Relaxed structures from a DFT study of SnO2 (P42/mnm) with Mo on 4.17% of the Sn sites (1.1×10²¹ cm⁻³); periodic array of neutral dopants, at the undoped r2SCAN lattice

They can include metastable forms, forms that only their symmetry keeps from distorting, and reference structures, such as a clean host or a free molecule. Many lattices were held, and may come from another functional.

A doped cell (1 Mo, 48 O and 23 Sn atoms, net moment 1.9 μB), relaxed in r2SCAN on the undoped crystal's lattice:
72
Lattice="0 9.5187 0 -9.5187 0 0 4.7593 4.7593 9.6027" pbc="T T T"
Sn -4.759 0 0
Mo 0 -0.001 0
O -8.101 1.419 0
O -3.312 1.461 0
O -6.224 3.293 0.001
O -1.459 3.311 0
Sn -4.759 4.759 0
Sn 0 4.759 0
O -8.059 6.207 0
O -3.294 6.225 0
O -6.206 8.058 0
O -1.419 8.1 0
O -5.697 0.916 1.596
O -0.92 0.918 1.588
Sn -7.146 2.375 1.603
Sn -2.374 2.375 1.599
O -8.602 3.827 1.599
O -3.833 3.835 1.597
O -5.685 5.684 1.598
O -0.918 5.695 1.596
Sn -7.143 7.143 1.596
Sn -2.376 7.146 1.602
O -8.605 8.605 1.572
O -3.826 8.602 1.599
O -6.215 3.303 3.199
O -1.454 3.305 3.2
Sn -4.758 4.759 3.199
Sn -0.001 4.762 3.201
O -3.303 6.216 3.199
O 1.451 6.22 3.198
O -6.218 8.068 3.198
O -1.452 8.062 3.201
Sn -4.761 9.521 3.201
Sn -0.002 9.521 3.198
O -3.306 10.974 3.2
O 1.455 10.972 3.202
Sn -2.379 2.38 4.801
Sn 2.38 2.38 4.802
O -3.833 3.835 4.799
O 0.926 3.837 4.8
O -5.684 5.685 4.8
O -0.925 5.684 4.803
Sn -2.38 7.139 4.801
Sn 2.38 7.139 4.801
O -3.835 8.594 4.8
O 0.925 8.595 4.802
O -5.685 10.443 4.803
O -0.926 10.443 4.803
O -6.215 3.306 6.402
O -1.454 3.304 6.403
Sn -4.757 4.757 6.404
Sn 0.001 4.758 6.402
O -3.308 6.217 6.401
O 1.458 6.212 6.404
O -6.211 8.06 6.405
O -1.457 8.062 6.404
Sn -4.758 9.517 6.402
Sn -0.001 9.519 6.403
O -3.305 10.973 6.403
O 1.455 10.976 6.404
O -0.933 5.676 8.005
O 3.846 5.672 8.03
Sn -2.383 7.132 8.001
Sn 2.384 7.135 8.006
O -3.841 8.583 8.006
O 0.925 8.593 8.004
O -0.926 10.443 8.005
O 3.842 10.451 8.005
Sn -2.385 11.903 8.004
Sn 2.386 11.902 8
O -3.839 13.359 8.013
O 0.937 13.361 8.006
